Computed properties of TiV2Ge2 (P4/mbm)

TiV2Ge2 was modelled from TiTa2Ge2 (P4/mbm) by replacing Ta by V.

Structure relaxed by r2SCAN in the program VASP. Relaxed separately: PBEsol (Quantum ESPRESSO) and the machine-learned potential PET-MAD-S 1.6.

Computing times, on virtual CPUs of a shared Intel Xeon server
Method | k-points | One run
r2SCAN (VASP) | 5×5×9 | not given
r2SCAN (GPAW) | 5×5×9 | 2.7 min on 4 CPUs
PBEsol (Quantum ESPRESSO) | 5×5×9 | not given
TM (VASP) | 5×5×9 | not given
PET-MAD-S 1.6 | n/a | under 1 s on 1 CPU
One run is the wall time to compute the 10-atom cell from scratch, at fixed geometry with those k-points, plus any analysis of its bands, orbitals and charges, which differs between methods.

The density of states is a broadened average over interpolated bands, and can be 20% or more from the value at the Fermi level itself.

Tetragonal, P4/mbm (No. 127), with a = 6.619 Å, c = 3.318 Å
Ti 2a (0, 0, 0)
Ge 4g (0.134, 0.366, 0)
V 4h (0.332, 0.168, 1/2)

Property | Method and value
Formation energy (eV/atom) | r2SCAN gives −0.430, PBEsol gives −0.456, PET-MAD-S 1.6 gives −0.401
Volume per atom (Å³) | r2SCAN gives 14.54, PBEsol gives 14.24, PET-MAD-S 1.6 gives 14.61
Bulk modulus (GPa) | PET-MAD-S 1.6 gives 143
Density of states at E_F (states/eV per atom) | r2SCAN gives 0.40, PBEsol gives 0.47

It has no band gap in r2SCAN, and the states at the Fermi level are mainly V d and Ti d.

At 0 K, PET-MAD-S 1.6 finds no imaginary vibration in a supercell of 20 atoms.